Orthorhombic GePb8C from first principles

This crystal was modelled from GeSi8C (Imm2; itself made from Si by substitution) by replacing Si by Pb.

How was it computed?
We optimised the atoms and lattice with plane-wave PBE in VASP, keeping the symmetry.

Computing times, on virtual CPUs of a shared server
Method | k-points | One run
PBE (VASP) | 7×7×7 | 3.7 min on 16 CPUs
r2SCAN (VASP) | 7×7×7 | 8.7 min on 8 CPUs
One run is the wall time to compute the 10-atom cell from scratch, at fixed geometry with those k-points, plus any analysis of its bands, orbitals and charges, which differs between methods.

The cell's proportions changed by 24% as it relaxed. A machine-learned potential finds that this structure, once disturbed, distorts and gains at least 128 meV per atom. The density of states is a broadened average over interpolated bands, and can be 20% or more from the value at the Fermi level itself. The formation energy's elemental references include diamond-cubic C.

Where are the atoms?
The crystal is orthorhombic (Imm2). Its primitive cell in POSCAR format:
GePb8C
1.0
0 4.6438 0
4.1889 0 0
-2.0945 2.3219 -18.4197
C Pb Ge
1 8 1
Direct
0.8942 0.1058 0.2117
0.8602 0.6398 0.2797
0.2691 0.2309 0.4617
0.654 0.846 0.6921
0.7142 0.2858 0.5715
0.0378 0.4622 0.9245
0.0994 0.9006 0.8013
0.4206 0.0794 0.1589
0.4846 0.5154 0.0308
0.316 0.684 0.3679

What does the calculation predict?
Property | PBE
Formation energy (eV/atom) | 0.600
Volume per atom (Å³) | 35.83
Density of states at E_F (states/eV per atom) | 0.43

It has no band gap in PBE, and the states at the Fermi level are mainly Pb p. The machine-learned potential MACE-MPA-0 has no result, as its cell changes shape by over a third as it relaxes.

What is known of its stability?
In PBE it is unstable against its elements.